Crystal record: HfCoSi2 (Cmcm)

The starting structure is a calculated one from the Alexandria database (agm002240034).

How was it computed?
Structure relaxed by r2SCAN in our DFT code. Also run on that structure: the hybrid HSE06 (our DFT code). Relaxed separately: PBEsol (our DFT code) and the machine-learned potential PET-OMat-S.

Computing times, on virtual CPUs of a shared AMD EPYC server
Method | k-points | One run
r2SCAN (our DFT code) | 10×9×10 | 1.9 min on 1 CPU
r2SCAN (VASP) | 10×9×10 | not given
PBEsol (our DFT code) | 10×9×10 | 94 s on 1 CPU
r2SCAN (our DFT code, second run) | 10×9×10 | 2.1 min on 2 CPUs
TASK (VASP) | 10×9×10 | not given
HSE06 (our DFT code) | 10×9×10 | 78 s on 16 CPUs
HSEsol (our DFT code) | 10×9×10 | 70 s on 16 CPUs
PET-OMat-S | n/a | under 1 s on 1 CPU
One run is the wall time to compute the 8-atom cell from scratch, at fixed geometry with those k-points, plus any analysis of its bands, orbitals and charges, which differs between methods.

The properties listed below are for a state with no moment on Co. HSE06 tends to make a metal's bands too wide and its moments too large, so a GGA is often nearer to measurement. The density of states is a broadened average over interpolated bands, and can be 20% or more from the value at the Fermi level itself.

Where are the atoms?
The crystal is orthorhombic (Cmcm). Its primitive cell in POSCAR format:
HfCoSi2
1.0
3.744 0 0
0 0 3.8887
1.872 -7.8071 0
Si Co Hf
4 2 2
Direct
0.4603 0.75 0.0794
0.5397 0.25 0.9206
0.7484 0.75 0.5033
0.2516 0.25 0.4967
0.3243 0.75 0.3514
0.6757 0.25 0.6486
0.1042 0.75 0.7917
0.8958 0.25 0.2083

What does the calculation predict?
Property | Method and value
Formation energy (eV/atom) | r2SCAN gives −0.604, PBEsol gives −0.730, PET-OMat-S gives −0.652
Volume per atom (Å³) | r2SCAN gives 14.21, PBEsol gives 14.10, PET-OMat-S gives 14.48
Bulk modulus (GPa) | PBEsol gives 180, PET-OMat-S gives 165
Density of states at E_F (states/eV per atom) | r2SCAN gives 0.38, HSE06 gives 0.30, PBEsol gives 0.40
Shear modulus (GPa) | PBEsol gives 61, PET-OMat-S gives 57
Debye temperature from elasticity (K) | PBEsol gives 369, PET-OMat-S gives 358
Highest phonon at Γ (cm⁻¹) | PBEsol gives 523, PET-OMat-S gives 511

It has no band gap in r2SCAN, and the states at the Fermi level are mainly Hf d and Co d. It has none in HSE06 or HSEsol either.

What is known of its stability?
At 0 K, PBEsol finds no imaginary vibration at the zone centre.